Relaxed structures: Cu2SiSe3

The Si and Cu atoms of Cu2SiSe3 were arranged in different patterns on the sites that they share. All patterns used one cell of 12 atoms with 6 of these sites, and the atoms and the lattice relaxed.

Cu2SiSe3 (Cm), Imm2 order, relaxed in PBEsol (VASP):
{"group": "Cm", "cell": {"a": 6.714, "b": 11.483, "c": 3.894, "beta": 125.44}, "sites": [["Cu", "4b", 0.4013, 0.3357, 0.9367], ["Se", "2a", 0.1715, 0, 0.2068], ["Se", "4b", 0.1575, 0.3327, 0.1929], ["Si", "2a", 0.4351, 0, 0.9705]]}

Cu2SiSe3 (Cm), Cm order, relaxed in r2SCAN (VASP):
{"group": "Cm", "cell": {"a": 6.794, "b": 11.734, "c": 6.697, "beta": 109.66}, "sites": [["Cu", "2a", 0.2043, 0, 0.4564], ["Cu", "2a", 0.2254, 0.5, 0.9867], ["Cu", "4b", 0.221, 0.3341, 0.4584], ["Se", "2a", 0.3355, 0, 0.8471], ["Se", "2a", 0.3442, 0.5, 0.3564], ["Se", "4b", 0.3492, 0.1646, 0.3539], ["Se", "4b", 0.3506, 0.3258, 0.8468], ["Si", "4b", 0.2308, 0.1658, 0.9997]]}

Cu2SiSe3 (Cm), Cm order, relaxed in PBEsol (VASP):
{"group": "Cm", "cell": {"a": 6.785, "b": 11.651, "c": 6.646, "beta": 109.81}, "sites": [["Cu", "2a", 0.2053, 0, 0.4582], ["Cu", "2a", 0.2267, 0.5, 0.9865], ["Cu", "4b", 0.2191, 0.3335, 0.4566], ["Se", "2a", 0.3421, 0, 0.8458], ["Se", "2a", 0.3456, 0.5, 0.3584], ["Se", "4b", 0.3467, 0.3285, 0.8444], ["Se", "4b", 0.3512, 0.1645, 0.3589], ["Si", "4b", 0.2294, 0.1658, 0.9978]]}
